Relaxed structures: Ga6AlBAs8

One point defect at a time was put into Ga6AlBAs8: As-on-Al antisite; Al-on-Ga antisite (site 5 of 6). The perfect cell has 64 atoms. Its lattice was held, and the atoms relaxed.

Ga6AlBAs8 (Pm), relaxed in r2SCAN+D3(BJ):
{"group": "Pm", "cell": {"a": 6.79, "b": 3.918, "c": 12.984, "beta": 99.88}, "sites": [["Al", "1b", 0.2491, 0.5, 0.249], ["As", "1a", 0.063, 0, 0.1847], ["As", "1a", 0.3083, 0, 0.9176], ["As", "1a", 0.5348, 0, 0.6951], ["As", "1a", 0.813, 0, 0.4438], ["As", "1b", 0.0924, 0.5, 0.7001], ["As", "1b", 0.3114, 0.5, 0.4371], ["As", "1b", 0.5586, 0.5, 0.1825], ["As", "1b", 0.8143, 0.5, 0.9369], ["B", "1a", 0.257, 0, 0.7532], ["Ga", "1a", 0.0048, 0, 0.9949], ["Ga", "1a", 0.4945, 0, 0.5053], ["Ga", "1a", 0.7491, 0, 0.2503], ["Ga", "1b", 0.0069, 0.5, 0.5087], ["Ga", "1b", 0.4945, 0.5, 0.9912], ["Ga", "1b", 0.7483, 0.5, 0.7497]]}

A neutral As-on-Al antisite in Ga6AlBAs8 (Pm), 64-atom cell, relaxed in r2SCAN:
64
Lattice="6.8281 7.8706 0.0105 6.8281 -7.8706 0.0105 -4.5718 0 -12.8576" pbc="T T T"
Ga 2.211 0 -12.777
Ga 2.211 3.935 -12.777
Ga 2.217 -3.932 -12.734
Ga -1.14 -1.963 -12.729
Ga 5.688 -1.972 -12.719
Ga 9.045 -0.003 -12.723
Ga -1.135 1.968 -12.728
Ga 5.692 1.968 -12.68
As 3.39 -5.903 -12.022
As 3.388 -1.956 -12.021
As 3.38 1.968 -12.03
As 3.388 5.891 -12.021
As -0.035 -3.928 -11.777
As -0.032 0 -11.787
As 6.793 -0.007 -11.767
As -0.032 3.935 -11.787
B 6.774 -3.934 -9.657
B -0.054 -0.001 -9.667
Ga 3.403 -5.903 -9.612
Ga 3.404 -1.957 -9.616
B 6.775 -0.001 -9.649
Ga 3.406 1.968 -9.621
B 6.775 3.937 -9.649
Ga 3.404 5.892 -9.616
As 0.94 -1.965 -9.009
As 7.768 -1.97 -8.998
As -2.088 -0.005 -8.954
As 0.941 1.968 -9.023
As 7.768 1.968 -8.997
As 4.74 -3.931 -8.943
As 4.746 0.004 -8.926
As 4.746 3.932 -8.926
Ga 1.101 -1.967 -6.556
Ga 1.141 1.968 -6.574
Ga 4.575 -3.909 -6.512
Ga 7.929 -1.969 -6.545
Ga -2.253 -0.026 -6.522
Ga 4.597 0.004 -6.493
Ga 7.923 1.968 -6.543
Ga 4.597 3.932 -6.493
As 5.7 -5.903 -5.739
As 2.273 -3.937 -5.708
As 2.282 -0.004 -5.71
As 9.101 0.001 -5.698
As 2.282 3.939 -5.71
As 5.693 -1.967 -5.617
As 5.692 1.968 -5.607
As 5.693 5.903 -5.617
As 5.688 -5.903 -3.196
Ga 2.262 -3.911 -3.229
Al 5.671 -1.95 -3.205
Ga 2.305 0.008 -3.231
Ga 9.09 -0.024 -3.219
Al 5.692 1.968 -3.192
Ga 2.305 3.927 -3.231
Al 5.671 5.885 -3.205
As 6.808 -0.002 -2.358
As 6.808 3.937 -2.358
As 6.867 -3.845 -2.315
As 3.422 -1.968 -2.335
As 10.251 -1.967 -2.324
As 0.039 -0.091 -2.326
As 3.431 1.968 -2.333
As 10.155 1.968 -2.281

A neutral As-on-Al antisite in Ga6AlBAs8 (Pm), 64-atom cell, relaxed in PBEsol:
64
Lattice="6.8099 7.8562 0.0082 6.8099 -7.8562 0.0082 -4.5554 0 -12.8338" pbc="T T T"
Ga 2.206 0 -12.751
Ga 2.206 3.928 -12.751
Ga 2.211 -3.927 -12.713
Ga -1.131 -1.958 -12.702
Ga 5.679 -1.971 -12.693
Ga 9.02 -0.001 -12.705
Ga -1.125 1.964 -12.701
Ga 5.686 1.964 -12.657
As 3.385 -5.892 -11.997
As 3.381 -1.955 -11.998
As 3.375 1.964 -12.008
As 3.381 5.883 -11.998
As -0.029 0.001 -11.753
As -0.029 3.927 -11.753
As -0.032 -3.92 -11.746
As 6.778 -0.008 -11.738
Ga 3.394 -5.892 -9.588
B 6.761 -3.928 -9.637
Ga 3.396 -1.956 -9.593
B -0.049 0 -9.645
B 6.763 -0.001 -9.632
Ga 3.398 1.964 -9.599
B 6.763 3.929 -9.632
Ga 3.396 5.884 -9.593
As 0.928 -1.962 -9.005
As 7.738 -1.966 -8.997
As 0.927 1.964 -9.016
As 7.737 1.964 -8.996
As 4.741 -3.926 -8.93
As -2.069 -0.002 -8.938
As 4.746 0.003 -8.919
As 4.746 3.925 -8.919
Ga 1.1 -1.964 -6.555
Ga 1.143 1.964 -6.57
Ga 4.567 -3.903 -6.501
Ga 7.91 -1.964 -6.547
Ga -2.243 -0.025 -6.509
Ga 4.59 0.004 -6.49
Ga 7.902 1.964 -6.544
Ga 4.59 3.924 -6.49
As 5.691 -5.892 -5.717
As 2.267 -3.931 -5.705
As 2.28 -0.006 -5.709
As 9.077 0.002 -5.697
As 2.28 3.934 -5.709
As 5.681 -1.962 -5.611
As 5.678 1.964 -5.599
As 5.681 5.89 -5.611
As 5.672 -5.892 -3.189
Ga 2.261 -3.902 -3.23
Al 5.653 -1.945 -3.203
Ga 2.301 0.012 -3.235
Ga 9.071 -0.026 -3.222
Al 5.681 1.964 -3.185
Ga 2.301 3.916 -3.235
Al 5.653 5.873 -3.203
As 6.797 -0.004 -2.35
As 6.797 3.932 -2.35
As 6.848 -3.843 -2.317
As 3.408 -1.96 -2.326
As 10.218 -1.968 -2.317
As 0.039 -0.085 -2.325
As 3.423 1.964 -2.325
As 10.13 1.964 -2.278

A neutral As-on-Al antisite in Ga6AlBAs8 (Pm), 64-atom cell, relaxed in r2SCAN+D3(BJ):
64
Lattice="6.7904 7.8356 0.0097 6.7904 -7.8356 0.0097 -4.5452 0 -12.7983" pbc="T T T"
Ga 2.205 -3.915 -12.676
Ga -1.13 -1.954 -12.672
Ga 5.66 -1.964 -12.662
Ga 2.201 0 -12.718
Ga 8.995 -0.003 -12.666
Ga -1.126 1.959 -12.671
Ga 2.201 3.917 -12.718
Ga 5.666 1.959 -12.624
As 3.373 -5.877 -11.967
As 3.371 -1.947 -11.966
As 3.364 1.959 -11.975
As 3.371 5.865 -11.966
As -0.034 -3.91 -11.723
As -0.03 0.001 -11.733
As 6.757 -0.008 -11.713
As -0.03 3.917 -11.733
Ga 3.383 -5.877 -9.566
B 6.74 -3.916 -9.611
Ga 3.384 -1.948 -9.57
B -0.05 -0.001 -9.621
B 6.741 -0.001 -9.603
Ga 3.387 1.959 -9.575
B 6.741 3.919 -9.603
Ga 3.384 5.866 -9.57
As 0.936 -1.956 -8.969
As 7.727 -1.961 -8.959
As 0.937 1.959 -8.982
As 7.726 1.959 -8.958
As 4.714 -3.913 -8.903
As -2.077 -0.004 -8.912
As 4.719 0.004 -8.886
As 4.719 3.914 -8.886
Ga 4.55 -3.891 -6.483
Ga 1.096 -1.958 -6.528
Ga 7.886 -1.96 -6.518
Ga -2.241 -0.026 -6.493
Ga 4.571 0.004 -6.465
Ga 1.136 1.959 -6.546
Ga 7.88 1.959 -6.516
Ga 4.571 3.914 -6.465
As 5.668 -5.877 -5.712
As 2.26 -3.919 -5.683
As 2.269 -0.004 -5.683
As 9.05 0.001 -5.673
As 2.269 3.922 -5.683
As 5.662 -1.958 -5.591
As 5.66 1.959 -5.582
As 5.662 5.876 -5.591
As 5.659 -5.877 -3.183
Ga 2.253 -3.893 -3.217
Al 5.64 -1.94 -3.192
Ga 2.291 0.009 -3.218
Ga 9.043 -0.025 -3.208
Al 5.662 1.959 -3.178
Ga 2.291 3.909 -3.218
Al 5.64 5.858 -3.192
As 6.828 -3.826 -2.305
As 3.403 -1.958 -2.323
As 10.193 -1.96 -2.314
As 0.038 -0.092 -2.314
As 6.773 -0.001 -2.347
As 3.412 1.959 -2.322
As 10.101 1.959 -2.272
As 6.773 3.919 -2.347

A neutral Al-on-Ga antisite (site 5 of 6) in Ga6AlBAs8 (Pm), 64-atom cell, relaxed in r2SCAN:
64
Lattice="6.8281 7.8706 0.0105 6.8281 -7.8706 0.0105 -4.5718 0 -12.8576" pbc="T T T"
Ga 2.212 -3.936 -12.782
Ga 2.212 0 -12.778
Ga 9.041 0 -12.772
Ga 2.212 3.936 -12.782
Ga -1.142 -1.968 -12.739
Ga 5.687 -1.969 -12.725
Ga -1.142 1.968 -12.739
Ga 5.687 1.969 -12.725
As 3.382 -5.903 -12.035
As 3.382 -1.968 -12.034
As 3.382 1.968 -12.034
As 3.382 5.903 -12.035
As -0.034 -3.935 -11.791
As -0.035 0 -11.791
As 6.794 0 -11.781
As -0.034 3.935 -11.791
B 6.771 -3.935 -9.671
B -0.057 0 -9.681
B 6.771 0 -9.671
B 6.771 3.935 -9.671
Ga 3.412 -5.903 -9.632
Ga 3.412 -1.968 -9.631
Ga 3.412 1.968 -9.631
Ga 3.412 5.903 -9.632
As 0.948 -1.968 -8.995
As 7.776 -1.969 -8.986
As 0.948 1.968 -8.995
As 7.776 1.969 -8.986
As 4.747 -3.935 -8.925
As -2.081 0 -8.937
As 4.746 0 -8.926
As 4.747 3.935 -8.925
Ga 4.592 -3.935 -6.485
Ga 1.1 -1.968 -6.534
Ga 7.929 -1.968 -6.527
Ga -2.236 0 -6.498
Ga 4.592 0 -6.485
Ga 1.1 1.968 -6.534
Ga 7.929 1.968 -6.527
Ga 4.592 3.935 -6.485
As 2.279 -3.936 -5.7
As 2.278 0 -5.7
As 9.107 0 -5.69
As 2.279 3.936 -5.7
As 5.689 -5.903 -5.607
As 5.689 -1.967 -5.608
As 5.689 1.967 -5.608
As 5.689 5.903 -5.607
Al 5.688 -5.901 -3.188
Ga 2.279 -3.935 -3.212
Al 5.687 -1.965 -3.189
Ga 2.277 0 -3.213
Al 9.105 0 -3.203
Al 5.687 1.965 -3.189
Ga 2.279 3.935 -3.212
Al 5.688 5.901 -3.188
As 6.815 -3.934 -2.364
As -0.015 0 -2.374
As 6.817 0 -2.361
As 6.815 3.934 -2.364
As 3.425 -1.968 -2.341
As 10.253 -1.965 -2.327
As 3.425 1.968 -2.341
As 10.253 1.965 -2.327

A neutral Al-on-Ga antisite (site 5 of 6) in Ga6AlBAs8 (Pm), 64-atom cell, relaxed in PBEsol:
64
Lattice="6.8099 7.8562 0.0082 6.8099 -7.8562 0.0082 -4.5554 0 -12.8338" pbc="T T T"
Ga 2.206 -3.929 -12.759
Ga 2.206 0 -12.753
Ga 2.206 3.929 -12.759
Ga -1.132 -1.964 -12.713
Ga 5.679 -1.965 -12.699
Ga 9.016 0 -12.75
Ga -1.132 1.964 -12.713
Ga 5.679 1.965 -12.699
As 3.376 -5.892 -12.013
As 3.375 -1.965 -12.011
As 3.375 1.965 -12.011
As 3.376 5.892 -12.013
As -0.031 -3.927 -11.758
As -0.032 0 -11.758
As -0.031 3.927 -11.758
As 6.779 0 -11.75
B 6.761 -3.928 -9.651
B -0.049 0 -9.66
B 6.761 0 -9.651
B 6.761 3.928 -9.651
Ga 3.405 -5.892 -9.611
Ga 3.404 -1.965 -9.61
Ga 3.404 1.965 -9.61
Ga 3.405 5.892 -9.611
As 0.937 -1.964 -8.989
As 7.747 -1.966 -8.983
As 0.937 1.964 -8.989
As 7.747 1.966 -8.983
As 4.748 -3.928 -8.916
As -2.062 0 -8.926
As 4.747 0 -8.917
As 4.748 3.928 -8.916
Ga 4.583 -3.928 -6.48
Ga 1.098 -1.964 -6.531
Ga 7.908 -1.965 -6.527
Ga -2.226 0 -6.492
Ga 4.582 0 -6.481
Ga 1.098 1.964 -6.531
Ga 7.908 1.965 -6.527
Ga 4.583 3.928 -6.48
As 2.274 -3.929 -5.696
As 2.273 0 -5.696
As 9.084 0 -5.693
As 2.274 3.929 -5.696
As 5.675 -5.892 -5.601
As 5.676 -1.963 -5.603
As 5.676 1.963 -5.603
As 5.675 5.892 -5.601
Al 5.673 -5.89 -3.185
Ga 2.276 -3.928 -3.212
Al 5.673 -1.962 -3.186
Ga 2.273 0 -3.212
Al 9.084 0 -3.206
Al 5.673 1.962 -3.186
Ga 2.276 3.928 -3.212
Al 5.673 5.89 -3.185
As 6.801 -3.926 -2.359
As -0.011 0 -2.367
As 6.801 0 -2.354
As 6.801 3.926 -2.359
As 3.414 -1.964 -2.334
As 10.225 -1.963 -2.32
As 3.414 1.964 -2.334
As 10.225 1.963 -2.32

A neutral Al-on-Ga antisite (site 5 of 6) in Ga6AlBAs8 (Pm), 64-atom cell, relaxed in r2SCAN+D3(BJ):
64
Lattice="6.7904 7.8356 0.0097 6.7904 -7.8356 0.0097 -4.5452 0 -12.7983" pbc="T T T"
Ga 2.201 -3.918 -12.724
Ga -1.133 -1.959 -12.682
Ga 5.659 -1.96 -12.669
Ga 2.2 0 -12.72
Ga 8.992 0 -12.714
Ga -1.133 1.959 -12.682
Ga 5.659 1.96 -12.669
Ga 2.201 3.918 -12.724
As 3.365 -5.877 -11.98
As 3.365 -1.96 -11.979
As 3.365 1.96 -11.979
As 3.365 5.877 -11.98
As -0.033 -3.917 -11.738
As -0.034 0 -11.738
As 6.758 0 -11.728
As -0.033 3.917 -11.738
Ga 3.392 -5.876 -9.586
B 6.737 -3.918 -9.626
Ga 3.392 -1.959 -9.585
B -0.054 0 -9.636
B 6.736 0 -9.626
Ga 3.392 1.959 -9.585
B 6.737 3.918 -9.626
Ga 3.392 5.876 -9.586
As 0.944 -1.959 -8.953
As 0.944 1.959 -8.953
As 4.72 -3.918 -8.885
As 7.734 -1.96 -8.945
As -2.07 0 -8.896
As 4.72 0 -8.886
As 7.734 1.96 -8.945
As 4.72 3.918 -8.885
Ga 4.568 -3.918 -6.457
Ga 1.095 -1.959 -6.505
Ga 7.886 -1.959 -6.499
Ga -2.222 0 -6.469
Ga 4.567 0 -6.457
Ga 1.095 1.959 -6.505
Ga 7.886 1.959 -6.499
Ga 4.568 3.918 -6.457
As 2.267 -3.918 -5.674
As 2.266 0 -5.674
As 9.058 0 -5.666
As 2.267 3.918 -5.674
As 5.658 -5.877 -5.582
As 5.658 -1.958 -5.583
As 5.658 1.958 -5.583
As 5.658 5.877 -5.582
Al 5.657 -5.874 -3.174
Ga 2.267 -3.918 -3.199
Al 5.657 -1.957 -3.176
Ga 2.264 0 -3.2
Al 9.055 0 -3.191
Al 5.657 1.957 -3.176
Ga 2.267 3.918 -3.199
Al 5.657 5.874 -3.174
As 6.778 -3.916 -2.354
As -0.014 0 -2.363
As 6.778 3.916 -2.354
As 3.405 -1.959 -2.33
As 10.196 -1.957 -2.317
As 6.779 0 -2.35
As 3.405 1.959 -2.33
As 10.196 1.957 -2.317
